Relaxed structures: Ti2NbRu3

In Ti2NbRu3, every Nb atom was replaced by Ta or W. Each began in the structure of Ti2NbRu3, and the atoms and the lattice relaxed within its symmetry.

Ti2NbRu3 (P4/mmm), relaxed in PBE (VASP):
{"group": "P4/mmm", "cell": {"a": 3.091, "c": 9.453}, "sites": [["Nb", "1b", 0, 0, 0.5], ["Ru", "1c", 0.5, 0.5, 0], ["Ru", "2h", 0.5, 0.5, 0.3213], ["Ti", "2g", 0, 0, 0.1626]]}

Ti2WRu3 (P4/mmm), unstable to distortion according to a learned potential, relaxed in PBE (VASP):
{"group": "P4/mmm", "cell": {"a": 3.021, "c": 9.636}, "sites": [["Ru", "1c", 0.5, 0.5, 0], ["Ru", "2h", 0.5, 0.5, 0.3204], ["Ti", "2g", 0, 0, 0.1621], ["W", "1b", 0, 0, 0.5]]}
